Relaxed structures: LiMg2Mn3O8

In LiMg2Mn3O8, every Mn atom was replaced by Fe, Co or Cd. Each began in the structure of LiMg2Mn3O8, and the atoms and the lattice relaxed within its symmetry.

LiMg2Cd3O8 (R3m), held on the lattice of LiMg2Mn3O8, relaxed in PBEsol (VASP):
{"group": "R3m", "cell": {"a": 5.728, "c": 14.507}, "sites": [["Cd", "9b", 0.1719, 0.3438, 0.3326], ["Li", "3a", 0, 0, 0.8881], ["Mg", "3a", 0, 0, 0.1239], ["Mg", "3a", 0, 0, 0.4975], ["O", "3a", 0, 0, 0.2495], ["O", "3a", 0, 0, 0.7651], ["O", "9b", 0.0114, 0.5057, 0.2411], ["O", "9b", 0.1757, 0.3515, 0.0849]]}
